Relaxed structures: K3NaFeCl6

In K3NaFeCl6, every Fe atom was replaced by Cr or Cu. Each began in the structure of K3NaFeCl6, and the atoms and the lattice relaxed within its symmetry.

K3NaFeCl6 (R-3m), spin-polarized, relaxed in r2SCAN (VASP):
{"group": "R-3m", "cell": {"a": 12.773, "c": 6.718}, "sites": [["Cl", "18h", 0.0917, 0.1834, 0.7178], ["Fe", "3b", 0, 0, 0.5], ["K", "9e", 0, 0.5, 0], ["Na", "3a", 0, 0, 0]]}

K3NaFeCl6 (R-3m), spin-polarized, relaxed in PBEsol (VASP):
{"group": "R-3m", "cell": {"a": 12.58, "c": 6.786}, "sites": [["Cl", "18h", 0.0916, 0.1832, 0.7138], ["Fe", "3b", 0, 0, 0.5], ["K", "9e", 0, 0.5, 0], ["Na", "3a", 0, 0, 0]]}

K3NaCrCl6 (R-3m), spin-polarized, unstable to distortion according to a learned potential, relaxed in r2SCAN (VASP):
{"group": "R-3m", "cell": {"a": 12.714, "c": 6.789}, "sites": [["Cl", "18h", 0.0925, 0.185, 0.7197], ["Cr", "3b", 0, 0, 0.5], ["K", "9e", 0, 0.5, 0], ["Na", "3a", 0, 0, 0]]}

K3NaCrCl6 (R-3m), spin-polarized, unstable to distortion according to a learned potential, relaxed in PBEsol (VASP):
{"group": "R-3m", "cell": {"a": 12.551, "c": 6.825}, "sites": [["Cl", "18h", 0.0925, 0.1851, 0.7152], ["Cr", "3b", 0, 0, 0.5], ["K", "9e", 0, 0.5, 0], ["Na", "3a", 0, 0, 0]]}

K3NaCrCl6 (R-3m), spin-polarized, unstable to distortion according to a learned potential, relaxed in LDA (CP2K):
{"group": "R-3m", "cell": {"a": 12.231, "c": 6.689}, "sites": [["Cl", "18h", 0.0937, 0.1874, 0.7172], ["Cr", "3b", 0, 0, 0.5], ["K", "9e", 0, 0.5, 0], ["Na", "3a", 0, 0, 0]]}

K3NaCuCl6 (R-3m), spin-polarized, unstable to distortion according to a learned potential, relaxed in PBEsol (VASP):
{"group": "R-3m", "cell": {"a": 12.439, "c": 6.786}, "sites": [["Cl", "18h", 0.092, 0.184, 0.7135], ["Cu", "3b", 0, 0, 0.5], ["K", "9e", 0, 0.5, 0], ["Na", "3a", 0, 0, 0]]}

K3NaCuCl6 (R-3m), spin-polarized, unstable to distortion according to a learned potential, relaxed in LDA (CP2K):
{"group": "R-3m", "cell": {"a": 12.134, "c": 6.654}, "sites": [["Cl", "18h", 0.0935, 0.187, 0.7161], ["Cu", "3b", 0, 0, 0.5], ["K", "9e", 0, 0.5, 0], ["Na", "3a", 0, 0, 0]]}
